Crystal record: La3NiPbO8 (Cmcm)

The starting structure is that of La3PbVO8 (Cmcm), with V replaced by Ni.

VASP relaxed the atoms and the lattice in PBE+U, with PBE PAW potentials (O, Ni_pv, La, Pb_d), a 520 eV cutoff, Gaussian smearing of 0.05 eV, U = 6.2 eV on Ni d and 4×4×3 k-points along the computed cell's own vectors. r2SCAN was run once at that geometry, with no U, from the same starting spins. The spins are collinear and spin–orbit coupling is left out, so no moment has an orbital part. An atom's moment is the part within a sphere round it, so the atoms' moments needn't add up to the cell's. In a test, such moments on V to Ni lay typically 0.2 to 0.4 μB from measured ordered moments. In a test, a search of spin orders like the one below ended with antiparallel spins for three in four known antiferromagnets, and with parallel ones for seven in eight ferromagnets.

Computing times, on virtual CPUs of a shared server
Method | k-points | Work | Runs | Total CPU time
PBE+U (VASP) | 4×4×3 | 1 cell of 26 atoms, relaxed | 20 | 27 h
r2SCAN (VASP) | 4×4×3 | 1 cell of 26 atoms, fixed geometry | 1 | 18 h
A total includes any relaxation, mostly from another method's geometry, and further runs for band edges, spin states, other properties or references, whose cells and meshes can differ.

A machine-learned potential finds that the relaxed structure, once disturbed, distorts and gains about 24 meV per atom or more. The PBE+U formation energy is against the pure elements, each relaxed by the same method but with no U on Ni. It includes the fitted corrections of Wang et al. (2021) that the Materials Project uses: −0.687 eV for each O and −2.541 eV for each Ni. In a test on known compounds, such values lay typically 0.05 eV per atom from measured enthalpies, and over 0.18 in one case of ten. It doesn't show whether the crystal is stable against other compounds.

The crystal is orthorhombic (Cmcm). Its 26-atom cell in POSCAR format:
La3NiPbO8
1.0
3.0409 -8.9366 0
3.0409 8.9366 0
0 0 7.4493
O Ni La Pb
16 2 6 2
Direct
0.7518 0.2482 0.9706
0.2482 0.7518 0.4706
0.2482 0.7518 0.0294
0.7518 0.2482 0.5294
0.245 0.245 0
0.755 0.755 0.5
0.755 0.755 0
0.245 0.245 0.5
0.8662 0.6116 0.25
0.1338 0.3884 0.75
0.6116 0.8662 0.75
0.3884 0.1338 0.25
0.3867 0.1062 0.75
0.6133 0.8938 0.25
0.1062 0.3867 0.25
0.8938 0.6133 0.75
0.6951 0.3049 0.75
0.3049 0.6951 0.25
0.509 0.491 0.25
0.491 0.509 0.75
0.1072 0.8928 0.0018
0.8928 0.1072 0.5018
0.8928 0.1072 0.9982
0.1072 0.8928 0.4982
0.7153 0.2848 0.25
0.2848 0.7153 0.75

Spin moments in μB, in the same order of atoms:
PBE+U: 0.13 0.13 0.13 0.13 0.01 0.01 0.01 0.01 0.00 0.00 0.00 0.00 0.23 0.23 0.23 0.23 2.04 2.04 0.00 0.00 0.02 0.02 0.02 0.02 0.01 0.01
r2SCAN: 0.16 0.16 0.16 0.16 0.01 0.01 0.01 0.01 0.00 0.00 0.00 0.00 0.28 0.28 0.28 0.28 1.87 1.87 0.00 0.00 0.02 0.02 0.02 0.02 0.01 0.01

Net spin moment of the 26-atom cell: PBE+U gives 6.00 μB, r2SCAN gives 6.00 μB
Formation energy: PBE+U gives −2.672 eV/atom
Volume: PBE+U gives 15.57 Å³ per atom

In PBE+U the state given has parallel spins, and a gap at the computed k-points. Its spins started with sizes of 1 μB on Ni. The crystal was first relaxed from a start with parallel spins, and one other pattern of signs was then tried at that geometry. The first state is the one given. The other had antiparallel spins that cancel, and lay 4 meV per atom of Ni above it. So small a difference leaves the true order open. The relaxation kept the symmetry of the atoms and their starting spins. Any distortions of under 0.02 Å were then averaged out.